Relaxed structures: Pb2ZrTiO6

Biaxial strain was applied to Pb2ZrTiO6 in the (110) plane. Positive strain is tensile. Indices refer to the conventional cell of the ordered crystal (P4mm). On the tetragonal axes of the simpler crystal in which Ti and Zr aren't told apart, (110) is of the type {100}. The atoms and the rest of the lattice relaxed, so that the only stress is the imposed one.

Pb2ZrTiO6 (P4mm), -1.2% biaxial strain in the (110) plane, relaxed in PBEsol (Quantum ESPRESSO):
{"group": "Cmm2", "cell": {"a": 7.865, "b": 8.032, "c": 4.22}, "sites": [["O", "2a", 0, 0, 0.0041], ["O", "2b", 0, 0.5, 0.9658], ["O", "4d", 0.2411, 0, 0.5141], ["O", "4e", 0, 0.242, 0.5064], ["Pb", "4c", 0.25, 0.25, 0.8767], ["Ti", "2a", 0, 0, 0.4207], ["Zr", "2b", 0, 0.5, 0.4346]]}

Pb2ZrTiO6 (P4mm), -2.4% biaxial strain in the (110) plane, relaxed in PBEsol (Quantum ESPRESSO):
{"group": "Cmm2", "cell": {"a": 7.77, "b": 8.103, "c": 4.169}, "sites": [["O", "2a", 0, 0, 0.9989], ["O", "2b", 0, 0.5, 0.9633], ["O", "4d", 0.2406, 0, 0.5169], ["O", "4e", 0, 0.2424, 0.501], ["Pb", "4c", 0.25, 0.25, 0.8816], ["Ti", "2a", 0, 0, 0.4218], ["Zr", "2b", 0, 0.5, 0.4366]]}

Pb2ZrTiO6 (P4mm), -3.6% biaxial strain in the (110) plane, relaxed in PBEsol (Quantum ESPRESSO):
{"group": "Cmm2", "cell": {"a": 7.674, "b": 8.177, "c": 4.118}, "sites": [["O", "2a", 0, 0, 0.9941], ["O", "2b", 0, 0.5, 0.9609], ["O", "4d", 0.2402, 0, 0.5204], ["O", "4e", 0, 0.2429, 0.4956], ["Pb", "4c", 0.25, 0.25, 0.8861], ["Ti", "2a", 0, 0, 0.4228], ["Zr", "2b", 0, 0.5, 0.4376]]}

Pb2ZrTiO6 (P4mm), -3.6% biaxial strain in the (110) plane, other dimensions held, relaxed in PBEsol (Quantum ESPRESSO):
{"group": "Cmm2", "cell": {"a": 7.674, "b": 7.961, "c": 4.118}, "sites": [["O", "2a", 0, 0, 0.9907], ["O", "2b", 0, 0.5, 0.958], ["O", "4d", 0.2406, 0, 0.5169], ["O", "4e", 0, 0.242, 0.4992], ["Pb", "4c", 0.25, 0.25, 0.8918], ["Ti", "2a", 0, 0, 0.421], ["Zr", "2b", 0, 0.5, 0.4342]]}
